LaBiFeAlO6 (R3)

This crystal was built from La2RuAlO6 (R-3; itself made from LaAlO3 by substitution) by replacing 50% of the La by Bi in an ordered pattern, then replacing Ru by Fe.

The geometry is from r2SCAN (our DFT code, 500 eV cutoff) under symmetry constraints. Values from the hybrid HSE06 (our DFT code) and PBEsol (our DFT code) follow a separate relaxation.

Computing times, on virtual CPUs of a shared AMD EPYC server
Method | k-points | One run
r2SCAN (our DFT code) | 7×7×7 | 2.7 min on 1 CPU
PBEsol (our DFT code) | 7×7×7 | 1.8 min on 1 CPU
rMGGAC (VASP) | 7×7×7 | not given
TPSS (VASP) | 7×7×7 | not given
HSE03 (our DFT code) | 7×7×7 | 76 s on 8 CPUs
HSE06 (our DFT code) | 7×7×7 | 80 s on 8 CPUs
HSE06 (VASP) | 6×6×6 | not given
PBEsol+DMFT (w2dynamics) | 8×8×8 | not given
One run is the wall time to compute the 10-atom cell from scratch, at fixed geometry with those k-points, plus any analysis of its bands, orbitals and charges, which differs between methods. HSE06 (VASP) takes its exact exchange from every second k-point along each axis. DMFT's k-points and times are for primitive cells, which can have fewer atoms, and one run covers its bands and all the iterations of its loop.

Spin-orbit coupling is left out of the properties listed below, though the crystal holds Bi. Bulk LaBiFeAlO6 was computed with parallel spins. At its relaxed geometry under PBEsol, the lower of two antiparallel starts ends about 35 meV per magnetic atom lower, so the moment, gap and stability given are not the ground state's.

Trigonal, R3 (No. 146, hexagonal axes), with a = 5.501 Å, c = 13.278 Å
O 9b (0.0092, 0.4410, 0.2461), 9b (0.2367, 0.3564, 0.0773)
Al 3a (0, 0, 0.5028)
Fe 3a (0, 0, 0.0003)
Bi 3a (0, 0, 0.2726)
La 3a (0, 0, 0.7543)

Property | r2SCAN | HSE06 | PBEsol
Band gap (eV) | 1.66 | 3.09 | 0.57
Formation energy (eV/atom) | −2.504 | −2.392 | −2.280
Spin moment per atom (μB) | 0.50 | 0.50 | 0.50
Volume per atom (Å³) | 11.60 | 11.54 | 11.46
Bulk modulus (GPa) | n/a | n/a | 164
Harmonic-mean electron mass (m_e) | 1.373 | 0.860 | n/a

In r2SCAN the valence edge is mainly O p and Fe d; the conduction edge is mainly Fe d. TPSS in the program VASP disagrees on the spin moment per atom, giving 0.10 μB. Dynamical mean-field theory (PBEsol+DMFT in w2dynamics; U = 7.2 eV and J = 0.82 eV on Fe d; a static U of 8 eV on O p; no 4f states) describes the paramagnet at 600 K. Such results depend on U and J, and a gap is typically 0.6 eV off. The paramagnet is an insulator, whose states are 41% Fe d just below the gap and 12% just above. It has a gap of about 3.7 eV and unscreened d moments of up to 4.7 μB.

At 0 K, r2SCAN finds no imaginary vibration at the zone centre.